Computed properties of SrCa2LiN (P4/mmm)

SrCa2LiN was built from SrCa2AgN (P4/mmm) by replacing Ag by Li.

Our DFT code relaxed the cell in r2SCAN, with our DFT code's soft PAW datasets, plane waves to 500 eV, Gaussian smearing of 0.1 eV. A copy was also relaxed with PBEsol (our DFT code).

Computing times, on virtual CPUs of a shared Intel Xeon server
Method | k-points | One run
r2SCAN (our DFT code) | 8×8×7 | 80 s on 1 CPU
PBEsol (our DFT code) | 8×8×7 | 45 s on 1 CPU
LAK (VASP) | 8×8×7 | not given
HSE06 (our DFT code) | 7×7×6 | 62 s on 4 CPUs
One run is the wall time to compute the 5-atom cell from scratch, at fixed geometry with those k-points, plus any analysis of its bands, orbitals and charges, which differs between methods.

The plasma energy is the unscreened one, from the bands' slopes on the Fermi surface, which was sampled on a fine grid of its own, and not on the k-mesh. It is not the plasmon's energy, which is shifted by transitions between bands. Among metals that have been measured, Drude fits to optical data mostly come within 10% of such values for simple and noble metals. They are up to about 40% lower for transition metals and their compounds, and lower still for strongly correlated ones. The mean over directions is a root mean square. The resistivity is only the part that phonons cause in a perfect, ordered crystal, by the Boltzmann equation with harmonic phonons and no thermal expansion. In tests, half of 74 compounds measured 1.1 to 2 times r2SCAN's value, or 1.2 to 2.1 times PBEsol's, in part from their defects. A quarter measured more, carbides often several times as much, and a few about a third less than was computed. The mean over directions is the inverse of the mean conductivity, and is near a polycrystal's value.

data_SrCa2LiN
_symmetry_space_group_name_H-M 'P4/mmm'
_symmetry_Int_Tables_number 123
_cell_length_a 4.972
_cell_length_b 4.972
_cell_length_c 5.41
_cell_angle_alpha 90
_cell_angle_beta 90
_cell_angle_gamma 90
loop_
_atom_site_label
_atom_site_fract_x
_atom_site_fract_y
_atom_site_fract_z
N1 0 0 0.5
Ca1 0 0.5 0.5
Sr1 0 0 0
Li1 0.5 0.5 0

At 0 K, r2SCAN finds no imaginary vibration in a supercell of 90 atoms.

Property | r2SCAN | PBEsol
Formation energy (eV/atom) | −0.416 | −0.396
Volume per atom (Å³) | 26.75 | 25.90
Resistivity from phonons at 300 K (mean over directions), in μΩ cm | 21.3 | 24.4
Drude plasma energy (mean over directions), in eV | 3.49 | 3.29

It has no band gap in r2SCAN. It has none in HSE06 either.